Relaxed structures: Ti4IrCu3

In Ti4IrCu3, every Cu atom was replaced by Ni, Pd, Ag or Au. Each began in the structure of Ti4IrCu3, and the atoms and the lattice relaxed within its symmetry.

Ti4IrAg3 (P4/mmm), held on the lattice of Ti4IrCu3, relaxed in PBEsol (VASP):
{"group": "P4/mmm", "cell": {"a": 6.182, "c": 2.958}, "sites": [["Ag", "1a", 0, 0, 0], ["Ag", "2f", 0, 0.5, 0], ["Ir", "1c", 0.5, 0.5, 0], ["Ti", "4k", 0.2588, 0.2588, 0.5]]}
